Relaxed structures: BaCu2Ga

The amount of Ge in BaCu2Ga was varied, by putting it in place of one Ga atom in cells of 32 and 16 atoms. In each cell the atoms and the lattice relaxed.

BaCu2Ga (R-3m), relaxed in PBE (VASP):
{"group": "R-3m", "cell": {"a": 4.332, "c": 17.075}, "sites": [["Ba", "3a", 0, 0, 0], ["Cu", "6c", 0, 0, 0.1868], ["Ga", "3b", 0, 0, 0.5]]}

Ge substituting for Ga in BaCu2Ga (R-3m), 12.5% Ge, relaxed in PBE (VASP):
{"group": "R-3m", "cell": {"a": 8.667, "c": 33.993}, "sites": [["Ba", "6c", 0, 0, 0.2503], ["Ba", "18h", 0.0024, 0.5012, 0.2499], ["Cu", "6c", 0, 0, 0.1574], ["Cu", "6c", 0, 0, 0.3433], ["Cu", "18h", 0.0001, 0.5001, 0.8435], ["Cu", "18h", 0.0003, 0.5002, 0.6567], ["Ga", "3a", 0, 0, 0], ["Ga", "9d", 0, 0.5, 0.5], ["Ga", "9e", 0, 0.5, 0], ["Ge", "3b", 0, 0, 0.5]]}

Ge substituting for Ga in BaCu2Ga (R-3m), 25% Ge, relaxed in PBE (VASP):
{"group": "R-3m", "cell": {"a": 8.65, "c": 17.015}, "sites": [["Ba", "3b", 0, 0, 0.5], ["Ba", "9d", 0, 0.5, 0.5], ["Cu", "6c", 0, 0, 0.3142], ["Cu", "18h", 0.0003, 0.5001, 0.6873], ["Ga", "9e", 0, 0.5, 0], ["Ge", "3a", 0, 0, 0]]}
